Relaxed structures: Ge5Si

One point defect at a time was put into Ge5Si: Si vacancy; Si interstitial; Li interstitial. The perfect cell has 48 atoms. Its lattice was held, and the atoms relaxed.

Ge5Si (R32), relaxed in r2SCAN:
{"group": "R32", "cell": {"a": 6.865, "c": 19.655}, "sites": [["Ge", "6c", 0, 0, 0.2722], ["Ge", "6c", 0, 0, 0.3972], ["Ge", "18f", 0.0023, 0.6734, 0.8961], ["Si", "6c", 0, 0, 0.0608]]}

Ge5Si (R32), relaxed in PBEsol:
{"group": "R32", "cell": {"a": 6.867, "c": 19.611}, "sites": [["Ge", "6c", 0, 0, 0.2723], ["Ge", "6c", 0, 0, 0.3975], ["Ge", "18f", 0.0026, 0.6739, 0.8962], ["Si", "6c", 0, 0, 0.0608]]}

A neutral Si vacancy in Ge5Si (R32), 48-atom cell, relaxed in r2SCAN:
{"group": "R3", "cell": {"a": 13.729, "c": 19.655}, "sites": [["Ge", "3a", 0, 0, 0.273], ["Ge", "3a", 0, 0, 0.3978], ["Ge", "3a", 0, 0, 0.601], ["Ge", "3a", 0, 0, 0.725], ["Ge", "9b", 0.0002, 0.1723, 0.562], ["Ge", "9b", 0.0002, 0.159, 0.1037], ["Ge", "9b", 0.0012, 0.1703, 0.2294], ["Ge", "9b", 0.0013, 0.6695, 0.4375], ["Ge", "9b", 0.0021, 0.1714, 0.4368], ["Ge", "9b", 0.0026, 0.5006, 0.7279], ["Ge", "9b", 0.0032, 0.6688, 0.23], ["Ge", "9b", 0.009, 0.5041, 0.6028], ["Ge", "9b", 0.1413, 0.0011, 0.8977], ["Ge", "9b", 0.167, 0.3344, 0.7311], ["Ge", "9b", 0.1675, 0.0028, 0.7719], ["Ge", "9b", 0.1706, 0.3414, 0.6057], ["Si", "3a", 0, 0, 0.0498], ["Si", "9b", 0.1664, 0.3337, 0.2733], ["Si", "9b", 0.1669, 0.8321, 0.3947]]}

A neutral Si vacancy in Ge5Si (R32), 48-atom cell, relaxed in PBEsol:
{"group": "R3", "cell": {"a": 13.733, "c": 19.611}, "sites": [["Ge", "3a", 0, 0, 0.2731], ["Ge", "3a", 0, 0, 0.3982], ["Ge", "3a", 0, 0, 0.6007], ["Ge", "3a", 0, 0, 0.7251], ["Ge", "9b", 0.0003, 0.1575, 0.1026], ["Ge", "9b", 0.0005, 0.1731, 0.562], ["Ge", "9b", 0.0011, 0.6695, 0.4374], ["Ge", "9b", 0.0013, 0.1702, 0.2288], ["Ge", "9b", 0.0023, 0.172, 0.4366], ["Ge", "9b", 0.0027, 0.5006, 0.7272], ["Ge", "9b", 0.0029, 0.6683, 0.2301], ["Ge", "9b", 0.0103, 0.504, 0.6018], ["Ge", "9b", 0.1331, 0.0013, 0.9006], ["Ge", "9b", 0.1662, 0.3337, 0.7316], ["Ge", "9b", 0.1669, 0.0031, 0.7739], ["Ge", "9b", 0.1706, 0.343, 0.6058], ["Si", "3a", 0, 0, 0.0437], ["Si", "9b", 0.1665, 0.3337, 0.2734], ["Si", "9b", 0.1674, 0.8318, 0.395]]}

A neutral Si interstitial in Ge5Si (R32), 48-atom cell, relaxed in r2SCAN (doubtful: the result may have an error that comes from the set-up or the analysis):
{"group": "C2", "cell": {"a": 15.314, "b": 13.729, "c": 10.284, "beta": 98.4}, "sites": [["Ge", "4c", 0.0215, 0.4238, 0.2319], ["Ge", "4c", 0.0216, 0.2527, 0.7305], ["Ge", "4c", 0.0219, 0.9214, 0.2319], ["Ge", "4c", 0.0229, 0.7553, 0.7273], ["Ge", "4c", 0.0635, 0.6738, 0.9384], ["Ge", "4c", 0.0655, 0.1714, 0.9436], ["Ge", "4c", 0.1033, 0.0036, 0.8973], ["Ge", "4c", 0.1034, 0.5051, 0.8997], ["Ge", "4c", 0.1041, 0.1649, 0.3943], ["Ge", "4c", 0.1045, 0.6715, 0.3923], ["Ge", "4c", 0.1465, 0.917, 0.1038], ["Ge", "4c", 0.1477, 0.4183, 0.1069], ["Ge", "4c", 0.1478, 0.7545, 0.6024], ["Ge", "4c", 0.1478, 0.2536, 0.6027], ["Ge", "4c", 0.1863, 0.9231, 0.5615], ["Ge", "4c", 0.1864, 0.4257, 0.5626], ["Ge", "4c", 0.2267, 0.6721, 0.2627], ["Ge", "4c", 0.2275, 0.0052, 0.7717], ["Ge", "4c", 0.2284, 0.1708, 0.2673], ["Ge", "4c", 0.2285, 0.5041, 0.7754], ["Si", "2b", 0, 0.346, 0.5], ["Si", "4c", 0.0601, 0.5087, 0.4403], ["Si", "4c", 0.0607, 0.0023, 0.4387], ["Si", "4c", 0.1892, 0.7541, 0.0571], ["Si", "4c", 0.1894, 0.2545, 0.0635]]}

A neutral Si interstitial in Ge5Si (R32), 48-atom cell, relaxed in PBEsol (doubtful: the result may have an error that comes from the set-up or the analysis):
{"group": "C2", "cell": {"a": 15.29, "b": 13.733, "c": 10.276, "beta": 98.27}, "sites": [["Ge", "4c", 0.0212, 0.4236, 0.2323], ["Ge", "4c", 0.022, 0.9215, 0.2322], ["Ge", "4c", 0.0221, 0.2527, 0.7309], ["Ge", "4c", 0.0234, 0.7555, 0.7271], ["Ge", "4c", 0.0634, 0.6741, 0.9382], ["Ge", "4c", 0.0658, 0.1711, 0.9439], ["Ge", "4c", 0.1031, 0.0032, 0.8977], ["Ge", "4c", 0.1031, 0.5054, 0.9003], ["Ge", "4c", 0.1036, 0.1652, 0.3949], ["Ge", "4c", 0.1041, 0.6716, 0.3927], ["Ge", "4c", 0.1468, 0.9168, 0.1042], ["Ge", "4c", 0.1476, 0.4184, 0.1072], ["Ge", "4c", 0.1487, 0.7545, 0.6026], ["Ge", "4c", 0.149, 0.2537, 0.603], ["Ge", "4c", 0.186, 0.426, 0.5628], ["Ge", "4c", 0.1862, 0.9232, 0.5609], ["Ge", "4c", 0.2263, 0.6715, 0.2618], ["Ge", "4c", 0.2272, 0.0047, 0.7715], ["Ge", "4c", 0.2277, 0.1708, 0.2668], ["Ge", "4c", 0.2284, 0.5044, 0.7756], ["Si", "2b", 0, 0.3444, 0.5], ["Si", "4c", 0.0603, 0.5087, 0.4398], ["Si", "4c", 0.0606, 0.0023, 0.4387], ["Si", "4c", 0.1892, 0.7541, 0.0567], ["Si", "4c", 0.1894, 0.2549, 0.0635]]}

A neutral Li interstitial in Ge5Si (R32), 48-atom cell, relaxed in r2SCAN:
{"group": "C2", "cell": {"a": 15.314, "b": 13.729, "c": 10.284, "beta": 98.4}, "sites": [["Ge", "4c", 0.0217, 0.7495, 0.7264], ["Ge", "4c", 0.0224, 0.2499, 0.7279], ["Ge", "4c", 0.0229, 0.4165, 0.2336], ["Ge", "4c", 0.0232, 0.9186, 0.2377], ["Ge", "4c", 0.0638, 0.1698, 0.9394], ["Ge", "4c", 0.0654, 0.6653, 0.9383], ["Ge", "4c", 0.1027, 0.001, 0.8976], ["Ge", "4c", 0.1028, 0.4965, 0.897], ["Ge", "4c", 0.1033, 0.1646, 0.3951], ["Ge", "4c", 0.1037, 0.6635, 0.3952], ["Ge", "4c", 0.1469, 0.7503, 0.6022], ["Ge", "4c", 0.1473, 0.25, 0.6033], ["Ge", "4c", 0.1474, 0.4129, 0.1057], ["Ge", "4c", 0.1507, 0.9155, 0.1084], ["Ge", "4c", 0.1856, 0.4185, 0.5591], ["Ge", "4c", 0.186, 0.9189, 0.5611], ["Ge", "4c", 0.2253, 0.5016, 0.7687], ["Ge", "4c", 0.2277, 0.0001, 0.7722], ["Ge", "4c", 0.228, 0.1682, 0.267], ["Ge", "4c", 0.2281, 0.6671, 0.2675], ["Li", "2a", 0, 0.837, 0], ["Si", "4c", 0.0605, 0.5003, 0.439], ["Si", "4c", 0.0615, 0.0014, 0.442], ["Si", "4c", 0.1893, 0.2497, 0.0601], ["Si", "4c", 0.1899, 0.7496, 0.0619]]}

A neutral Li interstitial in Ge5Si (R32), 48-atom cell, relaxed in PBEsol:
{"group": "C2", "cell": {"a": 15.29, "b": 13.733, "c": 10.276, "beta": 98.27}, "sites": [["Ge", "4c", 0.0217, 0.7495, 0.727], ["Ge", "4c", 0.0225, 0.2498, 0.7276], ["Ge", "4c", 0.0232, 0.4163, 0.2341], ["Ge", "4c", 0.0234, 0.9187, 0.238], ["Ge", "4c", 0.0639, 0.1699, 0.9394], ["Ge", "4c", 0.0654, 0.6652, 0.9384], ["Ge", "4c", 0.102, 0.0008, 0.8985], ["Ge", "4c", 0.1022, 0.4961, 0.8976], ["Ge", "4c", 0.1033, 0.1646, 0.3949], ["Ge", "4c", 0.1035, 0.6633, 0.3951], ["Ge", "4c", 0.1473, 0.7503, 0.602], ["Ge", "4c", 0.1478, 0.25, 0.6027], ["Ge", "4c", 0.1479, 0.4127, 0.1061], ["Ge", "4c", 0.151, 0.9156, 0.1089], ["Ge", "4c", 0.1855, 0.4187, 0.5587], ["Ge", "4c", 0.1859, 0.9191, 0.5614], ["Ge", "4c", 0.2249, 0.502, 0.7683], ["Ge", "4c", 0.2273, 0.0001, 0.7726], ["Ge", "4c", 0.228, 0.667, 0.267], ["Ge", "4c", 0.228, 0.1684, 0.2666], ["Li", "2a", 0, 0.837, 0], ["Si", "4c", 0.0606, 0.5002, 0.4389], ["Si", "4c", 0.0618, 0.0017, 0.4421], ["Si", "4c", 0.1892, 0.7498, 0.0618], ["Si", "4c", 0.1896, 0.2496, 0.0601]]}
